Relaxed structures from a DFT study of S on O's site in GeO2 (P3121)

They can include metastable forms and reference structures, such as a clean host or a free molecule. Learned potentials proposed many of the starting structures, and made any amorphous part.

A periodic cell (Ge24O47S), relaxed in r2SCAN:
72
Lattice="-4.9875 -8.6387 0 -9.9751 0 0 0 0 -11.3487" pbc="T T T"
Ge -8.645 -6.31 -11.343
O -4.21 -4.592 -10.893
O -1.682 -0.344 -10.855
O -6.776 -0.24 -10.94
O -9.246 -4.73 -10.839
O -8.864 -7.452 -10
O -11.286 -2.972 -9.965
O -13.78 -7.226 -9.927
O -6.164 -2.758 -9.949
Ge -12.727 -8.571 -9.486
Ge -10.258 -4.301 -9.453
Ge -5.204 -4.167 -9.485
Ge -2.736 -0.053 -9.466
O -11.282 -5.643 -8.962
S -6.83 -5.493 -8.989
O -3.729 -1.424 -9.004
O -8.767 -1.279 -8.997
O -11.688 -8.267 -8.087
O -4.195 -3.965 -8.051
O -6.755 -8.409 -8.005
O -9.293 -3.876 -8.039
Ge -11.069 -6.703 -7.566
Ge -8.585 -2.332 -7.589
Ge -3.554 -2.404 -7.546
Ge -6.136 -6.844 -7.448
O -4.426 -6.997 -7.068
O -9.381 -6.894 -7.091
O -6.917 -2.617 -7.098
O -1.9 -2.685 -7.03
O -11.904 -6.04 -6.157
O -9.388 -1.65 -6.169
O -4.415 -1.674 -6.186
O -6.884 -6.25 -5.954
Ge -13.581 -6.27 -5.675
Ge -11.047 -1.943 -5.658
Ge -6.085 -1.934 -5.696
Ge -8.605 -6.298 -5.613
O -9.194 -4.707 -5.156
O -4.24 -4.699 -5.193
O -6.725 -0.367 -5.204
O -1.729 -0.381 -5.188
O -8.875 -7.393 -4.254
O -13.774 -7.318 -4.265
O -6.282 -2.996 -4.296
O -11.225 -2.982 -4.243
Ge -10.21 -4.332 -3.757
Ge -5.248 -4.329 -3.786
Ge -7.748 -0.023 -3.806
Ge -2.763 -0.033 -3.799
O -3.757 -1.412 -3.359
O -11.28 -5.65 -3.301
O -6.307 -5.64 -3.285
O -8.776 -1.365 -3.317
O -11.745 -8.29 -2.391
O -6.744 -8.294 -2.396
O -9.189 -3.98 -2.358
O -4.245 -3.97 -2.373
Ge -11.126 -6.717 -1.9
Ge -6.129 -6.72 -1.901
Ge -8.564 -2.4 -1.9
Ge -3.59 -2.403 -1.911
O -9.459 -6.972 -1.411
O -4.461 -6.93 -1.379
O -6.886 -2.594 -1.406
O -1.92 -2.635 -1.407
O -4.397 -1.579 -0.571
O -11.937 -5.978 -0.517
O -6.99 -6.03 -0.529
O -9.389 -1.71 -0.499
Ge -6.069 -1.785 -0.062
Ge -3.631 -6.19 -0.006
Ge -11.067 -1.922 -0.02

A periodic cell (Ge24O47S, charge +2), relaxed in r2SCAN:
72
Lattice="-4.9875 -8.6387 0 -9.9751 0 0 0 0 -11.3487" pbc="T T T"
Ge -3.844 -6.4 -11.297
O -6.88 -0.094 -11.019
O -9.327 -4.673 -10.922
O -1.73 -0.322 -10.922
O -4.891 -5.061 -10.531
O -8.71 -7.207 -9.931
O -11.273 -2.922 -9.879
O -13.874 -7.346 -9.825
O -6.362 -2.306 -9.81
S -6.154 -5.383 -9.59
Ge -7.675 -8.559 -9.502
Ge -10.246 -4.292 -9.466
Ge -12.7 -8.616 -9.45
O -11.274 -5.601 -8.909
O -8.814 -1.239 -8.888
O -3.668 -1.241 -8.891
Ge -5.824 -3.393 -8.584
O -9.028 -3.957 -8.186
O -11.608 -8.297 -8.106
O -6.578 -8.247 -8.137
O -4.234 -3.693 -7.932
Ge -10.991 -6.73 -7.575
Ge -5.866 -6.735 -7.628
Ge -8.601 -2.367 -7.576
Ge -3.34 -2.218 -7.47
O -9.29 -6.941 -7.184
O -6.791 -2.65 -7.164
O -4.23 -6.926 -7.076
O -1.707 -2.634 -7.026
O -6.837 -5.873 -6.414
O -11.744 -6.108 -6.098
O -4.299 -1.548 -6.126
O -9.218 -1.796 -6.049
Ge -8.467 -6.259 -5.781
Ge -13.419 -6.288 -5.607
Ge -5.92 -1.943 -5.596
Ge -10.902 -2.011 -5.542
O -9.164 -4.749 -5.196
O -6.724 -0.461 -5.168
O -1.639 -0.448 -5.185
O -4.066 -4.719 -5.108
O -8.684 -7.351 -4.41
O -6.236 -3.135 -4.368
O -13.776 -7.416 -4.301
O -11.192 -3.097 -4.206
Ge -2.784 -0.112 -3.877
Ge -10.179 -4.481 -3.766
Ge -5.175 -4.424 -3.763
Ge -7.792 -0.127 -3.782
O -6.232 -5.787 -3.431
O -3.833 -1.452 -3.393
O -11.339 -5.72 -3.295
O -8.814 -1.482 -3.324
O -6.876 -8.387 -2.402
O -9.173 -4.109 -2.355
O -11.868 -8.329 -2.335
O -4.339 -3.983 -2.269
Ge -6.236 -6.812 -1.992
Ge -8.633 -2.5 -1.88
Ge -3.646 -2.397 -1.9
Ge -11.347 -6.717 -1.836
O -4.608 -7.076 -1.366
O -1.999 -2.671 -1.354
O -9.701 -7.047 -1.311
O -6.949 -2.623 -1.345
O -7.119 -6.018 -0.695
O -12.237 -5.889 -0.516
O -9.443 -1.76 -0.499
O -4.453 -1.609 -0.525
Ge -8.749 -6.254 -0.082
Ge -6.156 -1.646 -0.121
Ge -1.143 -1.931 0.001

A periodic cell (Ge24O47S, charge +4), relaxed in r2SCAN:
72
Lattice="-4.9875 -8.6387 0 -9.9751 0 0 0 0 -11.3487" pbc="T T T"
Ge -3.533 -6.03 -11.301
Ge -10.92 -1.958 -11.319
O -6.906 -0.116 -11.06
O -9.251 -4.754 -10.923
O -3.766 -4.331 -10.837
O -1.484 -0.334 -10.83
O -6.326 -2.705 -10.159
Ge -4.589 -2.997 -10.138
O -8.669 -7.321 -9.923
O -13.823 -7.05 -9.882
O -11.143 -2.948 -9.875
Ge -12.841 -8.475 -9.574
Ge -2.642 -0.017 -9.58
Ge -10.209 -4.403 -9.497
O -3.615 -1.587 -9.258
O -8.858 -1.236 -9.132
O -11.313 -5.65 -8.968
O -11.768 -8.345 -8.181
O -4.63 -3.463 -8.217
O -9.108 -3.982 -8.146
O -2.112 -0.174 -7.854
Ge -8.67 -2.338 -7.792
Ge -11.18 -6.781 -7.622
S -5.995 -4.022 -7.492
Ge -3.443 -2.096 -7.504
O -6.878 -2.578 -7.16
O -9.526 -7.056 -7.108
O -4.622 -7.332 -6.87
O -2.003 -2.855 -6.916
Ge -6.275 -7.817 -6.597
O -9.438 -1.705 -6.327
O -4.443 -1.365 -6.281
O -7.074 -6.328 -6.161
O -12.044 -6.138 -6.235
Ge -8.787 -6.356 -5.684
Ge -13.645 -6.429 -5.612
Ge -10.98 -2.157 -5.611
Ge -6.026 -1.794 -5.628
O -9.379 -4.768 -5.239
O -4.212 -4.806 -5.211
O -1.646 -0.431 -5.231
O -6.866 -0.337 -5.226
O -6.19 -2.986 -4.383
O -8.861 -7.427 -4.279
O -13.872 -7.393 -4.152
O -11.262 -3.053 -4.155
Ge -10.327 -4.523 -3.756
Ge -5.192 -4.345 -3.821
Ge -7.709 -8.59 -3.686
Ge -7.83 -0.096 -3.738
O -8.877 -1.492 -3.465
O -11.338 -5.879 -3.326
O -6.303 -5.603 -3.303
O -3.702 -1.339 -3.261
O -6.566 -8.238 -2.424
O -9.268 -4.167 -2.393
O -4.19 -3.958 -2.416
O -11.765 -8.451 -2.344
Ge -8.674 -2.555 -2.068
Ge -11.138 -6.859 -1.851
Ge -6.037 -6.624 -1.882
Ge -3.55 -2.429 -1.879
O -6.944 -2.623 -1.671
O -9.449 -7.146 -1.382
O -4.373 -6.714 -1.343
O -1.913 -2.582 -1.306
O -9.287 -1.806 -0.582
O -6.93 -6.052 -0.478
O -11.828 -6.009 -0.473
O -4.559 -1.869 -0.426
Ge -6.439 -1.69 -0.295
Ge -8.613 -6.308 -0.071

A periodic cell (Ge24O47S, charge +1, atomic moments summing to 0.7 μB), relaxed in r2SCAN:
72
Lattice="-4.9875 -8.6387 0 -9.9751 0 0 0 0 -11.3487" pbc="T T T"
O -9.253 -4.74 -10.857
O -4.225 -4.622 -10.925
O -1.715 -0.369 -10.884
O -6.774 -0.224 -10.935
O -11.276 -2.97 -9.954
O -6.181 -2.747 -9.967
O -8.793 -7.383 -9.945
O -13.793 -7.222 -9.917
Ge -12.739 -8.577 -9.483
Ge -10.256 -4.31 -9.464
Ge -5.135 -4.084 -9.533
Ge -2.754 -0.091 -9.494
O -11.29 -5.635 -8.958
S -6.856 -5.439 -8.966
O -3.762 -1.429 -8.986
O -8.772 -1.288 -9
O -6.722 -8.419 -8.061
O -11.706 -8.268 -8.084
O -9.197 -3.916 -8.094
O -4.207 -3.97 -8.048
Ge -11.087 -6.705 -7.567
Ge -8.584 -2.334 -7.59
Ge -3.562 -2.404 -7.521
Ge -6.133 -6.914 -7.387
O -4.426 -6.986 -7.054
O -9.398 -6.897 -7.092
O -6.917 -2.64 -7.099
O -1.9 -2.668 -7.036
O -11.914 -6.029 -6.161
O -9.399 -1.659 -6.179
O -4.424 -1.687 -6.166
O -6.931 -6.143 -6.021
Ge -11.056 -1.928 -5.652
Ge -6.099 -1.944 -5.685
Ge -13.578 -6.259 -5.648
Ge -8.653 -6.275 -5.614
O -9.233 -4.683 -5.167
O -4.272 -4.703 -5.181
O -6.746 -0.376 -5.215
O -1.732 -0.35 -5.201
O -8.86 -7.365 -4.25
O -13.791 -7.328 -4.264
O -6.301 -2.998 -4.284
O -11.25 -2.96 -4.237
Ge -10.236 -4.313 -3.756
Ge -5.266 -4.323 -3.763
Ge -7.758 -0.032 -3.808
Ge -2.759 -0.014 -3.794
O -3.761 -1.385 -3.355
O -11.29 -5.652 -3.315
O -8.792 -1.37 -3.324
O -6.328 -5.629 -3.239
O -11.748 -8.296 -2.399
O -6.756 -8.279 -2.378
O -9.211 -3.983 -2.356
O -4.246 -3.956 -2.369
Ge -11.128 -6.723 -1.923
Ge -6.121 -6.72 -1.869
Ge -8.577 -2.403 -1.907
Ge -3.589 -2.388 -1.916
O -9.457 -6.999 -1.429
O -4.447 -6.941 -1.382
O -1.925 -2.651 -1.409
O -6.895 -2.591 -1.418
O -4.399 -1.587 -0.556
O -11.912 -5.992 -0.515
O -9.388 -1.711 -0.498
O -6.961 -6.086 -0.429
Ge -6.084 -1.764 -0.089
Ge -8.67 -6.321 -0.021
Ge -3.602 -6.222 -0.012
Ge -11.064 -1.942 -0.03

A periodic cell (Ge24O47S, charge +3, atomic moments summing to 0.7 μB), relaxed in r2SCAN:
72
Lattice="-4.9875 -8.6387 0 -9.9751 0 0 0 0 -11.3487" pbc="T T T"
Ge -8.567 -6.275 -11.271
O -4.218 -4.743 -11.088
O -1.721 -0.39 -10.86
O -6.683 -0.29 -10.855
O -9.111 -4.689 -10.788
Ge -5.851 -4.705 -10.465
O -6.42 -3.062 -10.346
O -11.261 -3.01 -9.951
O -13.719 -7.245 -9.934
O -8.524 -7.224 -9.795
Ge -10.241 -4.347 -9.451
Ge -7.769 -0.018 -9.48
Ge -2.71 -0.104 -9.441
O -8.828 -1.357 -9.066
O -11.264 -5.712 -9.034
O -3.866 -1.377 -9.018
O -4.318 -3.978 -8.222
S -5.66 -4.759 -8.143
O -6.65 -8.589 -8.021
O -11.815 -8.313 -8.027
O -9.234 -3.977 -8.04
Ge -11.194 -6.732 -7.591
Ge -8.667 -2.363 -7.631
Ge -3.711 -2.345 -7.568
O -6.986 -2.534 -7.117
O -9.549 -7.002 -7.026
O -2.091 -2.747 -7.037
O -4.544 -7.205 -6.784
Ge -6.211 -7.692 -6.609
O -12.036 -5.921 -6.26
O -9.559 -1.631 -6.279
O -4.524 -1.675 -6.18
O -7.067 -6.238 -6.141
Ge -8.779 -6.233 -5.657
Ge -11.156 -2.05 -5.7
Ge -6.218 -1.82 -5.687
Ge -3.63 -6.25 -5.569
O -4.422 -4.693 -5.303
O -1.709 -0.299 -5.256
O -9.277 -4.614 -5.215
O -6.827 -0.254 -5.191
O -6.385 -2.927 -4.325
O -8.869 -7.281 -4.224
O -11.314 -2.953 -4.223
O -13.73 -7.163 -4.071
Ge -10.233 -4.281 -3.756
Ge -5.29 -4.204 -3.83
Ge -12.722 -8.571 -3.701
Ge -7.747 -8.514 -3.719
O -3.635 -1.333 -3.386
O -11.19 -5.687 -3.321
O -8.858 -1.228 -3.315
O -6.288 -5.535 -3.199
O -4.195 -3.893 -2.487
O -11.6 -8.291 -2.357
O -6.684 -8.154 -2.366
O -9.21 -3.925 -2.378
Ge -8.61 -2.326 -1.952
Ge -10.935 -6.723 -1.919
Ge -5.917 -6.642 -1.901
Ge -3.526 -2.359 -1.939
O -6.886 -2.477 -1.63
O -4.314 -7.051 -1.369
O -9.244 -6.956 -1.386
O -1.876 -2.628 -1.414
O -4.4 -1.597 -0.602
O -11.726 -6.011 -0.5
O -9.358 -1.696 -0.483
O -6.766 -5.899 -0.325
Ge -6.103 -1.784 -0.214
Ge -13.385 -6.301 -0.032
Ge -11.029 -1.953 -0.001

A periodic cell (Ge24O47S, charge +4), relaxed in r2SCAN:
72
Lattice="-4.9875 -8.6387 0 -9.9751 0 0 0 0 -11.3487" pbc="T T T"
Ge -13.257 -6.381 -11.339
Ge -11.051 -1.922 -11.334
Ge -8.626 -6.162 -11.184
O -3.747 -4.694 -11.242
O -6.869 -5.695 -11.021
O -1.819 -0.406 -10.866
O -9.49 -4.671 -10.797
O -6.651 -0.593 -10.695
O -5.814 -3.41 -10.171
Ge -3.796 -3.405 -10.063
O -11.672 -3.126 -10.068
O -13.763 -7.399 -10.004
O -8.896 -7.375 -9.893
S -6.593 -4.811 -9.663
Ge -7.859 -0.15 -9.454
Ge -2.875 -0.091 -9.497
Ge -10.53 -4.42 -9.403
O -3.782 -1.636 -9.097
O -11.537 -5.778 -8.964
O -8.978 -1.45 -9.042
O -3.926 -4.032 -8.378
O -6.902 -8.554 -8.034
O -11.907 -8.425 -8.001
O -9.631 -3.952 -7.97
Ge -8.842 -2.43 -7.576
Ge -11.333 -6.829 -7.547
Ge -3.721 -2.554 -7.438
O -7.148 -2.665 -7.144
O -9.671 -6.996 -6.997
O -2.065 -2.645 -6.912
O -4.732 -7.265 -6.759
Ge -6.448 -7.575 -6.683
O -4.657 -1.676 -6.266
O -12.142 -6.087 -6.155
O -7.222 -6.094 -6.188
O -9.548 -1.611 -6.164
Ge -6.362 -1.841 -5.803
Ge -3.824 -6.217 -5.677
Ge -8.92 -6.147 -5.654
Ge -1.194 -1.915 -5.594
O -4.43 -4.589 -5.413
O -6.952 -0.254 -5.29
O -1.85 -0.194 -5.287
O -9.498 -4.558 -5.21
O -6.434 -2.823 -4.319
O -8.921 -7.16 -4.183
O -13.843 -7.186 -4.067
O -11.372 -2.794 -4.096
Ge -5.299 -4.09 -3.933
Ge -12.617 -8.57 -3.704
Ge -7.772 -8.368 -3.678
Ge -10.347 -4.198 -3.691
O -6.098 -5.55 -3.317
O -11.293 -5.572 -3.139
O -8.8 -1.112 -3.143
O -3.756 -1.054 -3.084
Ge -5.182 -6.905 -2.699
O -4.099 -3.815 -2.675
O -6.395 -8.174 -2.607
O -11.386 -8.284 -2.495
O -9.189 -3.874 -2.413
Ge -3.45 -2.372 -1.961
Ge -10.781 -6.729 -1.897
Ge -8.601 -2.324 -1.876
O -6.893 -2.639 -1.485
O -14.041 -7.103 -1.411
O -9.059 -6.823 -1.421
O -1.798 -2.59 -1.45
O -9.349 -1.769 -0.358
O -11.534 -6.411 -0.337
O -4.296 -2.105 -0.322
Ge -6.109 -2.068 -0.052

A periodic cell (Ge24O47S, charge +4), relaxed in HSE06:
72
Lattice="-4.9875 -8.6387 0 -9.9751 0 0 0 0 -11.3487" pbc="T T T"
Ge -3.527 -6.073 -11.316
O -6.858 -0.177 -11.043
O -9.205 -4.881 -10.852
O -1.557 -0.464 -10.836
O -3.794 -4.435 -10.743
O -6.246 -2.738 -10.167
Ge -4.541 -3.05 -10.141
O -8.687 -7.498 -9.965
O -13.783 -7.133 -9.955
O -11.094 -3.027 -9.949
Ge -12.792 -8.503 -9.589
Ge -2.631 -0.125 -9.551
Ge -10.179 -4.439 -9.501
O -3.584 -1.72 -9.177
O -8.783 -1.249 -9.127
O -11.276 -5.636 -8.932
O -11.758 -8.303 -8.209
O -9.125 -3.947 -8.165
O -4.715 -3.578 -8.185
O -2.016 -0.1 -7.915
Ge -8.706 -2.329 -7.8
Ge -11.216 -6.763 -7.61
S -6.136 -4.063 -7.475
Ge -3.582 -2.32 -7.451
O -6.928 -2.596 -7.135
O -9.62 -7.046 -7.01
O -2.047 -2.826 -6.914
O -4.691 -7.269 -6.844
Ge -6.319 -7.77 -6.633
O -9.484 -1.725 -6.362
O -12.149 -6.1 -6.31
O -4.505 -1.47 -6.287
O -7.151 -6.349 -6.145
Ge -11.023 -2.103 -5.654
Ge -8.832 -6.361 -5.641
Ge -3.729 -6.375 -5.642
Ge -6.078 -1.797 -5.601
O -1.671 -0.4 -5.27
O -9.341 -4.773 -5.198
O -4.287 -4.782 -5.214
O -6.881 -0.343 -5.234
O -6.192 -2.964 -4.364
O -8.865 -7.453 -4.274
O -13.822 -7.312 -4.186
O -11.194 -2.991 -4.206
Ge -12.793 -8.632 -3.757
Ge -5.211 -4.315 -3.81
Ge -7.697 -8.568 -3.691
Ge -10.251 -4.409 -3.746
O -8.818 -1.364 -3.418
O -11.245 -5.73 -3.272
O -6.299 -5.534 -3.24
O -3.629 -1.317 -3.236
O -6.541 -8.171 -2.493
O -4.184 -3.905 -2.462
O -11.741 -8.307 -2.417
O -9.19 -4.013 -2.436
Ge -8.617 -2.432 -2.063
Ge -11.102 -6.772 -1.872
Ge -6.049 -6.595 -1.874
Ge -3.506 -2.43 -1.905
O -6.917 -2.508 -1.649
O -9.462 -7.12 -1.369
O -4.405 -6.653 -1.347
O -1.907 -2.646 -1.317
O -9.312 -1.793 -0.595
O -6.954 -6.147 -0.465
O -11.854 -6.019 -0.498
O -4.491 -1.924 -0.426
Ge -6.342 -1.712 -0.255
Ge -8.605 -6.413 -0.027
Ge -10.916 -2.022 -0.005

A periodic cell (Ge24O47S, charge +3, net moment 1 μB), relaxed in HSE06:
72
Lattice="-4.9875 -8.6387 0 -9.9751 0 0 0 0 -11.3487" pbc="T T T"
Ge -8.577 -6.286 -11.235
O -4.223 -4.803 -11.115
O -1.725 -0.443 -10.818
O -6.669 -0.34 -10.83
O -9.109 -4.731 -10.743
Ge -5.837 -4.712 -10.54
O -6.413 -3.104 -10.433
O -13.679 -7.282 -9.986
O -11.231 -3.042 -9.984
O -8.489 -7.263 -9.814
Ge -7.735 -0.014 -9.483
Ge -10.226 -4.339 -9.438
Ge -2.686 -0.115 -9.422
O -11.222 -5.682 -8.992
O -3.829 -1.356 -8.976
O -8.775 -1.329 -9.04
O -4.37 -3.925 -8.256
S -5.658 -4.775 -8.221
O -11.801 -8.261 -8.062
O -9.242 -3.92 -8.06
O -6.661 -8.542 -8.011
Ge -11.2 -6.709 -7.583
Ge -8.668 -2.339 -7.633
Ge -3.741 -2.329 -7.553
O -7.034 -2.528 -7.072
O -9.594 -6.978 -6.981
O -2.147 -2.709 -7.008
O -4.576 -7.247 -6.706
Ge -6.228 -7.703 -6.585
O -12.094 -5.94 -6.296
O -9.597 -1.654 -6.312
O -4.58 -1.704 -6.2
O -7.097 -6.283 -6.131
Ge -11.159 -2.061 -5.718
Ge -6.239 -1.858 -5.671
Ge -8.779 -6.258 -5.642
Ge -3.641 -6.274 -5.563
O -4.419 -4.744 -5.259
O -1.707 -0.316 -5.259
O -9.256 -4.664 -5.187
O -6.806 -0.31 -5.151
O -11.257 -2.963 -4.265
O -6.347 -2.963 -4.335
O -8.843 -7.31 -4.238
O -13.633 -7.151 -4.07
Ge -10.194 -4.267 -3.765
Ge -5.271 -4.218 -3.825
Ge -12.673 -8.556 -3.694
Ge -7.738 -8.517 -3.726
O -3.579 -1.327 -3.374
O -11.125 -5.643 -3.281
O -8.827 -1.161 -3.286
O -6.261 -5.507 -3.154
O -4.196 -3.851 -2.512
O -11.564 -8.236 -2.377
O -6.711 -8.112 -2.385
O -9.198 -3.846 -2.419
Ge -8.632 -2.273 -1.959
Ge -10.922 -6.691 -1.911
Ge -5.935 -6.64 -1.906
Ge -3.535 -2.35 -1.946
O -6.932 -2.404 -1.633
O -4.363 -7.052 -1.37
O -1.92 -2.608 -1.386
O -9.265 -6.913 -1.335
O -4.438 -1.621 -0.642
O -11.775 -6.04 -0.532
O -9.412 -1.707 -0.51
O -6.777 -5.903 -0.314
Ge -6.115 -1.789 -0.236
Ge -13.403 -6.342 -0.066
Ge -11.048 -1.975 -0.001

A periodic cell (Ge24O47S, charge +2), relaxed in HSE06:
72
Lattice="-4.9875 -8.6387 0 -9.9751 0 0 0 0 -11.3487" pbc="T T T"
Ge -3.843 -6.41 -11.295
O -6.871 -0.152 -10.994
O -9.319 -4.726 -10.885
O -1.733 -0.381 -10.892
O -4.869 -5.095 -10.496
O -8.676 -7.258 -9.96
O -13.83 -7.358 -9.854
O -11.236 -2.95 -9.917
O -6.318 -2.366 -9.825
S -6.13 -5.387 -9.556
Ge -12.677 -8.601 -9.454
Ge -7.66 -8.584 -9.503
Ge -10.231 -4.293 -9.473
O -11.24 -5.565 -8.875
O -8.742 -1.224 -8.877
O -3.642 -1.224 -8.86
Ge -5.841 -3.402 -8.574
O -6.579 -8.226 -8.165
O -9.037 -3.914 -8.215
O -11.604 -8.241 -8.139
O -4.269 -3.655 -7.932
Ge -11.008 -6.704 -7.575
Ge -5.904 -6.745 -7.61
Ge -8.607 -2.36 -7.601
Ge -3.386 -2.206 -7.458
O -6.805 -2.653 -7.185
O -9.34 -6.92 -7.149
O -4.297 -6.907 -7.051
O -1.783 -2.617 -7.001
O -6.892 -5.914 -6.432
O -11.801 -6.134 -6.131
O -9.261 -1.84 -6.101
O -4.35 -1.562 -6.141
Ge -8.492 -6.281 -5.771
Ge -13.445 -6.304 -5.619
Ge -10.919 -2.033 -5.567
Ge -5.94 -1.957 -5.609
O -9.161 -4.801 -5.159
O -6.742 -0.513 -5.151
O -1.621 -0.494 -5.16
O -4.067 -4.764 -5.088
O -8.625 -7.387 -4.438
O -6.198 -3.156 -4.413
O -13.739 -7.435 -4.334
O -11.142 -3.108 -4.242
Ge -2.729 -0.104 -3.866
Ge -10.152 -4.46 -3.758
Ge -5.158 -4.413 -3.774
Ge -7.768 -0.108 -3.775
O -6.19 -5.752 -3.389
O -3.772 -1.409 -3.364
O -11.281 -5.682 -3.253
O -8.76 -1.445 -3.296
O -11.862 -8.262 -2.365
O -6.84 -8.325 -2.426
O -9.161 -4.046 -2.381
O -4.342 -3.923 -2.318
Ge -6.238 -6.769 -1.978
Ge -8.633 -2.468 -1.881
Ge -3.658 -2.371 -1.905
Ge -11.33 -6.689 -1.833
O -9.729 -7.017 -1.26
O -4.65 -7.045 -1.324
O -2.047 -2.65 -1.333
O -6.984 -2.595 -1.315
O -7.155 -6.021 -0.711
O -4.496 -1.617 -0.56
O -12.268 -5.918 -0.541
O -9.49 -1.781 -0.535
Ge -8.74 -6.277 -0.06
Ge -6.158 -1.677 -0.105
Ge -1.157 -1.957 -0.009

A periodic cell (Ge24O47S, charge +1, net moment 1 μB), relaxed in HSE06:
72
Lattice="-4.9875 -8.6387 0 -9.9751 0 0 0 0 -11.3487" pbc="T T T"
O -4.217 -4.675 -10.902
O -1.718 -0.424 -10.853
O -6.772 -0.277 -10.905
O -9.254 -4.789 -10.829
O -8.753 -7.404 -9.972
O -11.238 -3.004 -9.986
O -6.128 -2.776 -10.001
O -13.75 -7.251 -9.947
Ge -12.714 -8.578 -9.481
Ge -10.232 -4.313 -9.465
Ge -5.089 -4.075 -9.549
Ge -2.736 -0.084 -9.493
S -6.832 -5.413 -8.968
O -3.723 -1.397 -8.954
O -8.727 -1.264 -8.969
O -11.253 -5.603 -8.924
O -6.72 -8.362 -8.09
O -11.703 -8.213 -8.11
O -9.199 -3.869 -8.126
O -4.199 -3.914 -8.079
Ge -11.102 -6.681 -7.565
Ge -8.599 -2.321 -7.591
Ge -3.574 -2.375 -7.517
Ge -6.143 -6.908 -7.369
O -9.448 -6.879 -7.057
O -6.963 -2.62 -7.072
O -4.466 -6.964 -7.022
O -1.946 -2.636 -7.004
O -11.958 -6.05 -6.186
O -9.444 -1.683 -6.211
O -4.474 -1.713 -6.194
O -6.979 -6.173 -6.045
Ge -6.118 -1.966 -5.686
Ge -13.584 -6.281 -5.641
Ge -8.671 -6.3 -5.61
Ge -11.066 -1.945 -5.649
O -4.272 -4.757 -5.151
O -6.747 -0.427 -5.184
O -1.728 -0.396 -5.173
O -9.228 -4.735 -5.135
O -13.746 -7.356 -4.289
O -8.821 -7.394 -4.276
O -11.202 -2.987 -4.266
O -6.261 -3.027 -4.316
Ge -10.209 -4.314 -3.754
Ge -5.245 -4.323 -3.764
Ge -7.732 -0.033 -3.803
Ge -2.734 -0.013 -3.794
O -11.244 -5.625 -3.281
O -3.717 -1.359 -3.33
O -8.75 -1.341 -3.293
O -6.286 -5.602 -3.213
O -11.743 -8.244 -2.425
O -6.752 -8.226 -2.411
O -9.206 -3.932 -2.384
O -4.248 -3.907 -2.4
Ge -11.131 -6.703 -1.921
Ge -6.136 -6.696 -1.87
Ge -8.592 -2.38 -1.906
Ge -3.601 -2.369 -1.923
O -9.495 -6.972 -1.393
O -4.495 -6.918 -1.355
O -6.943 -2.565 -1.389
O -1.972 -2.628 -1.381
O -4.443 -1.611 -0.591
O -6.999 -6.105 -0.459
O -11.955 -6.023 -0.543
O -9.437 -1.733 -0.527
Ge -6.094 -1.782 -0.092
Ge -8.673 -6.336 -0.014
Ge -3.612 -6.25 -0.018
Ge -11.079 -1.965 -0.03

A periodic cell (Ge24O47S), relaxed in HSE06:
72
Lattice="-4.9875 -8.6387 0 -9.9751 0 0 0 0 -11.3487" pbc="T T T"
Ge -8.652 -6.327 -11.343
O -4.2 -4.647 -10.868
O -6.765 -0.292 -10.909
O -9.254 -4.782 -10.814
O -1.685 -0.4 -10.829
O -8.806 -7.464 -10.024
O -13.736 -7.258 -9.955
O -11.249 -3.011 -10
O -6.104 -2.78 -9.98
Ge -12.702 -8.577 -9.486
Ge -10.236 -4.306 -9.456
Ge -5.168 -4.168 -9.498
Ge -2.71 -0.047 -9.463
S -6.798 -5.468 -8.987
O -3.693 -1.386 -8.97
O -8.719 -1.258 -8.967
O -11.247 -5.612 -8.927
O -11.687 -8.214 -8.114
O -4.179 -3.921 -8.086
O -9.295 -3.83 -8.074
O -6.746 -8.362 -8.029
Ge -11.085 -6.681 -7.564
Ge -8.602 -2.317 -7.588
Ge -3.57 -2.383 -7.55
Ge -6.149 -6.828 -7.439
O -9.435 -6.882 -7.054
O -6.967 -2.59 -7.066
O -4.468 -6.971 -7.035
O -1.951 -2.652 -7.001
O -11.95 -6.064 -6.185
O -9.437 -1.67 -6.2
O -4.464 -1.704 -6.219
O -6.928 -6.28 -5.974
Ge -13.591 -6.291 -5.669
Ge -11.061 -1.956 -5.66
Ge -6.101 -1.954 -5.696
Ge -8.624 -6.329 -5.611
O -4.237 -4.753 -5.158
O -6.723 -0.419 -5.168
O -1.729 -0.424 -5.159
O -9.187 -4.764 -5.122
O -8.843 -7.423 -4.276
O -13.733 -7.349 -4.294
O -11.176 -3.008 -4.28
O -6.236 -3.024 -4.327
Ge -10.183 -4.33 -3.76
Ge -5.225 -4.328 -3.785
Ge -7.722 -0.022 -3.799
Ge -2.741 -0.03 -3.8
O -11.236 -5.62 -3.272
O -6.262 -5.614 -3.257
O -3.717 -1.382 -3.334
O -8.733 -1.335 -3.284
O -11.74 -8.234 -2.418
O -6.742 -8.238 -2.43
O -9.188 -3.927 -2.389
O -4.242 -3.918 -2.404
Ge -11.132 -6.693 -1.902
Ge -6.143 -6.696 -1.9
Ge -8.58 -2.377 -1.896
Ge -3.601 -2.379 -1.918
O -9.502 -6.945 -1.378
O -6.933 -2.563 -1.376
O -1.967 -2.608 -1.381
O -4.51 -6.907 -1.349
O -7.033 -6.055 -0.557
O -4.44 -1.599 -0.606
O -11.981 -6.009 -0.547
O -9.44 -1.73 -0.528
Ge -6.074 -1.805 -0.062
Ge -3.64 -6.221 -0.005
Ge -11.083 -1.947 -0.019
